Relaxed structures: Sc2MoAl3

In Sc2MoAl3, every Sc atom was replaced by Y or Hf. Each began in the structure of Sc2MoAl3, and the atoms and the lattice relaxed within its symmetry.

Sc2MoAl3 (R-3m), relaxed in AM05 (Quantum ESPRESSO):
{"group": "R-3m", "cell": {"a": 5.326, "c": 12.988}, "sites": [["Al", "9d", 0, 0.5, 0.5], ["Mo", "3a", 0, 0, 0], ["Sc", "6c", 0, 0, 0.3709]]}

Sc2MoAl3 (R-3m), relaxed in rMS-RPBEl (VASP):
{"group": "R-3m", "cell": {"a": 5.4, "c": 13.124}, "sites": [["Al", "9d", 0, 0.5, 0.5], ["Mo", "3a", 0, 0, 0], ["Sc", "6c", 0, 0, 0.3705]]}

Y2MoAl3 (R-3m), relaxed in PBEsol (our DFT code):
{"group": "R-3m", "cell": {"a": 5.539, "c": 13.293}, "sites": [["Al", "9d", 0, 0.5, 0.5], ["Mo", "3a", 0, 0, 0], ["Y", "6c", 0, 0, 0.3718]]}

Y2MoAl3 (R-3m), relaxed in AM05 (Quantum ESPRESSO):
{"group": "R-3m", "cell": {"a": 5.535, "c": 13.294}, "sites": [["Al", "9d", 0, 0.5, 0.5], ["Mo", "3a", 0, 0, 0], ["Y", "6c", 0, 0, 0.3719]]}

Y2MoAl3 (R-3m), relaxed in rMS-RPBEl (VASP):
{"group": "R-3m", "cell": {"a": 5.614, "c": 13.435}, "sites": [["Al", "9d", 0, 0.5, 0.5], ["Mo", "3a", 0, 0, 0], ["Y", "6c", 0, 0, 0.3716]]}

Hf2MoAl3 (R-3m), relaxed in PBEsol (our DFT code):
{"group": "R-3m", "cell": {"a": 5.243, "c": 12.994}, "sites": [["Al", "9d", 0, 0.5, 0.5], ["Hf", "6c", 0, 0, 0.3708], ["Mo", "3a", 0, 0, 0]]}

Hf2MoAl3 (R-3m), relaxed in AM05 (Quantum ESPRESSO):
{"group": "R-3m", "cell": {"a": 5.237, "c": 13.003}, "sites": [["Al", "9d", 0, 0.5, 0.5], ["Hf", "6c", 0, 0, 0.3708], ["Mo", "3a", 0, 0, 0]]}

Hf2MoAl3 (R-3m), relaxed in rMS-RPBEl (VASP):
{"group": "R-3m", "cell": {"a": 5.28, "c": 13.086}, "sites": [["Al", "9d", 0, 0.5, 0.5], ["Hf", "6c", 0, 0, 0.3707], ["Mo", "3a", 0, 0, 0]]}

Y2MoAl3 (R-3m), held on the lattice of Sc2MoAl3, relaxed in r2SCAN (our DFT code):
{"group": "R-3m", "cell": {"a": 5.355, "c": 13.076}, "sites": [["Al", "9d", 0, 0.5, 0.5], ["Mo", "3a", 0, 0, 0], ["Y", "6c", 0, 0, 0.3727]]}

Y2MoAl3 (R-3m), held on the lattice of Sc2MoAl3, relaxed in PBEsol (our DFT code):
{"group": "R-3m", "cell": {"a": 5.328, "c": 12.988}, "sites": [["Al", "9d", 0, 0.5, 0.5], ["Mo", "3a", 0, 0, 0], ["Y", "6c", 0, 0, 0.3726]]}

Y2MoAl3 (R-3m), held on the lattice of Sc2MoAl3, relaxed in AM05 (Quantum ESPRESSO):
{"group": "R-3m", "cell": {"a": 5.326, "c": 12.989}, "sites": [["Al", "9d", 0, 0.5, 0.5], ["Mo", "3a", 0, 0, 0], ["Y", "6c", 0, 0, 0.3727]]}

Y2MoAl3 (R-3m), held on the lattice of Sc2MoAl3, relaxed in rMS-RPBEl (VASP):
{"group": "R-3m", "cell": {"a": 5.4, "c": 13.122}, "sites": [["Al", "9d", 0, 0.5, 0.5], ["Mo", "3a", 0, 0, 0], ["Y", "6c", 0, 0, 0.3726]]}
